Relaxed structures: Hf3Zr2C5

A uniaxial stress strained Hf3Zr2C5 along [0001]. Positive strain is tensile. Indices refer to the conventional cell of the ordered crystal (R-3m). On the cubic axes of the simpler crystal in which Zr and Hf aren't told apart, [0001] is of the type <111>. The atoms and the rest of the lattice relaxed, so that the only stress is the imposed one.

Hf3Zr2C5 (R-3m), relaxed in PBE (CP2K):
{"group": "R-3m", "cell": {"a": 3.29, "c": 40.293}, "sites": [["C", "3b", 0, 0, 0.5], ["C", "6c", 0, 0, 0.0988], ["C", "6c", 0, 0, 0.3004], ["Hf", "3a", 0, 0, 0], ["Hf", "6c", 0, 0, 0.3993], ["Zr", "6c", 0, 0, 0.2005]]}

Hf3Zr2C5 (R-3m), -1% uniaxial strain along [0001], relaxed in PBEsol (VASP):
{"group": "R-3m", "cell": {"a": 3.283, "c": 39.71}, "sites": [["C", "3b", 0, 0, 0.5], ["C", "6c", 0, 0, 0.099], ["C", "6c", 0, 0, 0.3003], ["Hf", "3a", 0, 0, 0], ["Hf", "6c", 0, 0, 0.3994], ["Zr", "6c", 0, 0, 0.2004]]}

Hf3Zr2C5 (R-3m), -1% uniaxial strain along [0001], relaxed in PBE (CP2K):
{"group": "R-3m", "cell": {"a": 3.297, "c": 39.89}, "sites": [["C", "3b", 0, 0, 0.5], ["C", "6c", 0, 0, 0.0988], ["C", "6c", 0, 0, 0.3004], ["Hf", "3a", 0, 0, 0], ["Hf", "6c", 0, 0, 0.3993], ["Zr", "6c", 0, 0, 0.2005]]}

Hf3Zr2C5 (R-3m), +1% uniaxial strain along [0001], relaxed in PBEsol (VASP):
{"group": "R-3m", "cell": {"a": 3.268, "c": 40.513}, "sites": [["C", "3b", 0, 0, 0.5], ["C", "6c", 0, 0, 0.0989], ["C", "6c", 0, 0, 0.3003], ["Hf", "3a", 0, 0, 0], ["Hf", "6c", 0, 0, 0.3994], ["Zr", "6c", 0, 0, 0.2005]]}

Hf3Zr2C5 (R-3m), +1% uniaxial strain along [0001], relaxed in PBE (CP2K):
{"group": "R-3m", "cell": {"a": 3.283, "c": 40.696}, "sites": [["C", "3b", 0, 0, 0.5], ["C", "6c", 0, 0, 0.0988], ["C", "6c", 0, 0, 0.3004], ["Hf", "3a", 0, 0, 0], ["Hf", "6c", 0, 0, 0.3993], ["Zr", "6c", 0, 0, 0.2005]]}

Hf3Zr2C5 (R-3m), +2% uniaxial strain along [0001], relaxed in PBEsol (VASP):
{"group": "R-3m", "cell": {"a": 3.261, "c": 40.914}, "sites": [["C", "3b", 0, 0, 0.5], ["C", "6c", 0, 0, 0.0989], ["C", "6c", 0, 0, 0.3003], ["Hf", "3a", 0, 0, 0], ["Hf", "6c", 0, 0, 0.3994], ["Zr", "6c", 0, 0, 0.2005]]}

Hf3Zr2C5 (R-3m), +2% uniaxial strain along [0001], relaxed in PBE (CP2K):
{"group": "R-3m", "cell": {"a": 3.277, "c": 41.099}, "sites": [["C", "3b", 0, 0, 0.5], ["C", "6c", 0, 0, 0.0987], ["C", "6c", 0, 0, 0.3004], ["Hf", "3a", 0, 0, 0], ["Hf", "6c", 0, 0, 0.3993], ["Zr", "6c", 0, 0, 0.2005]]}

Hf3Zr2C5 (R-3m), +2% uniaxial strain along [0001], other dimensions held, relaxed in PBEsol (VASP):
{"group": "R-3m", "cell": {"a": 3.275, "c": 40.914}, "sites": [["C", "3b", 0, 0, 0.5], ["C", "6c", 0, 0, 0.0989], ["C", "6c", 0, 0, 0.3003], ["Hf", "3a", 0, 0, 0], ["Hf", "6c", 0, 0, 0.3994], ["Zr", "6c", 0, 0, 0.2005]]}

Hf3Zr2C5 (R-3m), +2% uniaxial strain along [0001], other dimensions held, relaxed in PBE (CP2K):
{"group": "R-3m", "cell": {"a": 3.29, "c": 41.099}, "sites": [["C", "3b", 0, 0, 0.5], ["C", "6c", 0, 0, 0.0987], ["C", "6c", 0, 0, 0.3004], ["Hf", "3a", 0, 0, 0], ["Hf", "6c", 0, 0, 0.3993], ["Zr", "6c", 0, 0, 0.2005]]}
